Relaxed structures: La6BiO12

In La6BiO12, one O atom in 24 (next to 1 Bi) was replaced by N, F or Cl. All runs used one cell of 38 atoms, in which the atoms and the lattice relaxed.

La6BiO12 (R-3), relaxed in PBEsol:
{"group": "R-3", "cell": {"a": 10.385, "c": 9.886}, "sites": [["Bi", "3a", 0, 0, 0], ["La", "18f", 0.0483, 0.2569, 0.6508], ["O", "18f", 0.037, 0.2263, 0.4036], ["O", "18f", 0.0431, 0.1955, 0.8913]]}

La6BiO12 (R-3), relaxed in HSE06:
{"group": "R-3", "cell": {"a": 10.426, "c": 9.931}, "sites": [["Bi", "3a", 0, 0, 0], ["La", "18f", 0.0488, 0.2573, 0.6514], ["O", "18f", 0.037, 0.2262, 0.4035], ["O", "18f", 0.0414, 0.1919, 0.8918]]}

N substituting for O (next to 1 Bi) in La6BiO12 (R-3), 1 in 24, relaxed in PBEsol:
38
Lattice="5.2068 -2.9982 6.5746 -5.1952 -2.9829 6.5725 0.0075 -6.0438 -6.6022" pbc="T T T"
O -1.341 -7.731 -2.643
O 2.212 -6.359 -2.593
O -0.788 -3.995 -2.632
O 0.8 -8.069 -0.716
O -2.168 -5.683 -0.731
O 1.367 -4.302 -0.716
La -1.577 -7.893 -0.216
La 2.359 -6.406 -0.152
La -0.85 -3.733 -0.186
Bi 0.037 -0.083 -0.013
O 3.418 -8.598 0.997
O -3.978 -7.614 1.003
O 0.582 -1.767 1.093
O -1.244 -7.387 2.177
O 1.799 -6.407 2.212
O -0.561 -4.258 2.2
La -0.828 -9.699 3.033
La 3.631 -4.895 3.121
La -2.761 -3.421 3.119
Bi -0.007 -6.014 3.28
La 2.795 -8.591 3.427
La -3.622 -7.127 3.436
La 0.856 -2.321 3.47
O 0.562 -7.801 4.331
O -1.801 -5.635 4.353
O 1.233 -4.647 4.367
N -0.559 -10.287 5.518
O 3.964 -4.431 5.513
O -3.333 -3.418 5.51
La 0.861 -8.249 6.744
La -2.392 -5.586 6.729
La 1.602 -4.109 6.727
O -1.357 -7.711 7.263
O 2.165 -6.319 7.256
O -0.784 -3.943 7.288
O 0.824 -8.04 9.178
O -2.144 -5.656 9.171
O 1.382 -4.276 9.165

F substituting for O (next to 1 Bi) in La6BiO12 (R-3), 1 in 24, relaxed in PBEsol:
38
Lattice="5.1988 -3.0316 6.6187 -5.1672 -3.0121 6.6028 0.0011 -6.0088 -6.5949" pbc="T T T"
O -1.343 -7.717 -2.61
O 2.174 -6.353 -2.596
O -0.794 -3.963 -2.595
O 0.807 -8.058 -0.667
O -2.152 -5.681 -0.695
O 1.363 -4.326 -0.685
La -1.562 -7.892 -0.177
La -0.833 -3.728 -0.151
La 2.366 -6.415 -0.137
Bi 0.043 -0.124 0.104
O -3.99 -7.64 1.046
O 3.444 -8.605 1.061
O 0.607 -1.841 1.125
O -1.24 -7.39 2.21
O 1.808 -6.421 2.233
O -0.561 -4.28 2.237
La -0.831 -9.69 3.06
La -2.763 -3.428 3.134
La 3.632 -4.914 3.155
Bi 0.008 -6.032 3.318
La 2.792 -8.605 3.495
La -3.595 -7.143 3.482
La 0.866 -2.354 3.503
O 0.571 -7.799 4.397
O -1.793 -5.645 4.399
O 1.26 -4.669 4.406
F -0.557 -10.228 5.505
O -3.409 -3.384 5.52
O 3.989 -4.382 5.56
La 0.889 -8.291 6.808
La -2.356 -5.642 6.778
La 1.591 -4.141 6.774
O -1.334 -7.76 7.311
O 2.173 -6.353 7.32
O -0.787 -3.976 7.284
O 0.837 -8.084 9.229
O -2.093 -5.708 9.232
O 1.377 -4.307 9.221

F substituting for O (next to 1 Bi) in La6BiO12 (R-3), 1 in 24, relaxed in r2SCAN:
38
Lattice="5.2371 -3.0562 6.6708 -5.2042 -3.0351 6.6544 0.0018 -6.0536 -6.6454" pbc="T T T"
O -1.348 -7.777 -2.634
O 2.19 -6.398 -2.62
O -0.802 -3.994 -2.617
O 0.817 -8.118 -0.669
O -2.166 -5.728 -0.697
O 1.37 -4.359 -0.686
La -1.573 -7.949 -0.174
La 2.382 -6.465 -0.132
La -0.837 -3.759 -0.147
Bi 0.044 -0.126 0.105
O 3.493 -8.678 1.068
O -4.032 -7.716 1.052
O 0.608 -1.833 1.132
O -1.232 -7.431 2.231
O 1.801 -6.466 2.254
O -0.559 -4.336 2.257
La -0.833 -9.761 3.086
La 3.659 -4.951 3.184
La -2.785 -3.457 3.162
Bi 0.009 -6.079 3.345
La 2.814 -8.67 3.52
La -3.618 -7.199 3.506
La 0.87 -2.375 3.527
O 0.57 -7.837 4.43
O -1.783 -5.695 4.433
O 1.254 -4.721 4.439
F -0.554 -10.313 5.55
O 4.034 -4.399 5.607
O -3.458 -3.403 5.564
La -2.369 -5.686 6.828
La 1.604 -4.177 6.822
La 0.894 -8.355 6.857
O -0.797 -4.009 7.338
O -1.339 -7.821 7.367
O 2.188 -6.399 7.374
O 0.848 -8.147 9.305
O -2.104 -5.757 9.311
O 1.384 -4.339 9.298

F substituting for O (next to 1 Bi) in La6BiO12 (R-3), 1 in 24, relaxed in HSE06:
38
Lattice="5.2243 -3.0537 6.6552 -5.1847 -3.0296 6.6349 0.0011 -6.0348 -6.6229" pbc="T T T"
O -1.345 -7.757 -2.622
O 2.182 -6.381 -2.614
O -0.8 -3.98 -2.608
O 0.817 -8.098 -0.665
O -2.156 -5.711 -0.695
O 1.368 -4.353 -0.686
La -1.565 -7.93 -0.172
La 2.371 -6.443 -0.129
La -0.835 -3.752 -0.145
Bi 0.048 -0.133 0.109
O -4.031 -7.7 1.047
O 3.495 -8.678 1.069
O 0.62 -1.822 1.13
O -1.213 -7.411 2.23
O 1.791 -6.435 2.252
O -0.563 -4.336 2.259
La -0.825 -9.73 3.075
La 3.65 -4.943 3.18
La -2.778 -3.445 3.15
Bi 0.012 -6.064 3.338
La 2.809 -8.653 3.519
La -3.602 -7.179 3.5
La 0.868 -2.375 3.522
O 0.58 -7.805 4.415
O -1.765 -5.698 4.423
O 1.241 -4.71 4.426
F -0.563 -10.292 5.536
O 4.041 -4.399 5.603
O -3.454 -3.383 5.55
La 0.899 -8.333 6.845
La -2.352 -5.682 6.813
La 1.6 -4.171 6.806
O -0.792 -4.003 7.321
O -1.33 -7.801 7.354
O 2.183 -6.388 7.358
O 0.853 -8.134 9.284
O -2.092 -5.747 9.294
O 1.383 -4.332 9.275

Cl substituting for O (next to 1 Bi) in La6BiO12 (R-3), 1 in 24, relaxed in PBEsol:
38
Lattice="5.2255 -3.1176 6.7481 -5.1004 -3.0786 6.6673 -0.0287 -6.0342 -6.6338" pbc="T T T"
O -1.377 -7.776 -2.586
O 2.14 -6.384 -2.6
O -0.84 -3.97 -2.596
O -2.169 -5.732 -0.671
O 1.348 -4.38 -0.67
O 0.83 -8.135 -0.62
La -1.578 -7.969 -0.179
La 2.276 -6.424 -0.071
La -0.841 -3.783 -0.122
Bi 0.1 -0.269 0.231
O 3.493 -8.817 1.239
O -3.889 -7.853 1.178
O 0.648 -1.999 1.193
O -1.183 -7.413 2.203
O 1.835 -6.473 2.31
O -0.574 -4.324 2.326
La -0.875 -9.722 2.915
La -2.766 -3.439 3.2
La 3.635 -4.979 3.274
Bi 0.031 -6.079 3.393
La -3.575 -7.221 3.544
La 2.778 -8.719 3.631
La 0.896 -2.405 3.588
O 0.604 -7.796 4.518
O -1.781 -5.741 4.454
O 1.314 -4.696 4.472
Cl -0.317 -10.471 5.48
O -3.305 -3.576 5.661
O 4.044 -4.569 5.759
La -2.268 -5.781 6.846
La 1.683 -4.212 6.869
La 0.968 -8.347 7.021
O -0.727 -4.068 7.27
O -1.281 -7.918 7.455
O 2.216 -6.435 7.503
O -2.003 -5.814 9.323
O 1.391 -4.351 9.317
O 0.901 -8.223 9.402

Cl substituting for O (next to 1 Bi) in La6BiO12 (R-3), 1 in 24, relaxed in r2SCAN:
38
Lattice="5.2636 -3.156 6.8046 -5.1336 -3.1089 6.7237 -0.0242 -6.0809 -6.6803" pbc="T T T"
O -1.379 -7.849 -2.597
O 2.149 -6.431 -2.626
O -0.848 -4 -2.617
O -2.179 -5.786 -0.665
O 1.355 -4.414 -0.671
O 0.849 -8.206 -0.613
La -1.586 -8.037 -0.168
La 2.281 -6.47 -0.062
La -0.844 -3.815 -0.115
Bi 0.107 -0.281 0.238
O -3.915 -7.953 1.195
O 0.654 -2.002 1.205
O 3.556 -8.926 1.27
O -1.17 -7.466 2.232
O 1.831 -6.521 2.332
O -0.57 -4.388 2.351
La -0.871 -9.799 2.95
La -2.786 -3.473 3.231
La 3.663 -5.027 3.309
Bi 0.036 -6.134 3.425
La -3.595 -7.285 3.572
La 0.902 -2.435 3.615
La 2.809 -8.804 3.668
O 0.611 -7.846 4.55
O -1.765 -5.802 4.495
O 1.313 -4.756 4.51
Cl -0.324 -10.592 5.536
O -3.347 -3.613 5.714
O 4.094 -4.609 5.818
La -2.275 -5.834 6.902
La 1.701 -4.257 6.925
La 0.977 -8.419 7.074
O -0.733 -4.107 7.335
O -1.284 -7.99 7.518
O 2.23 -6.495 7.563
O -2.007 -5.876 9.411
O 1.4 -4.394 9.397
O 0.917 -8.308 9.48
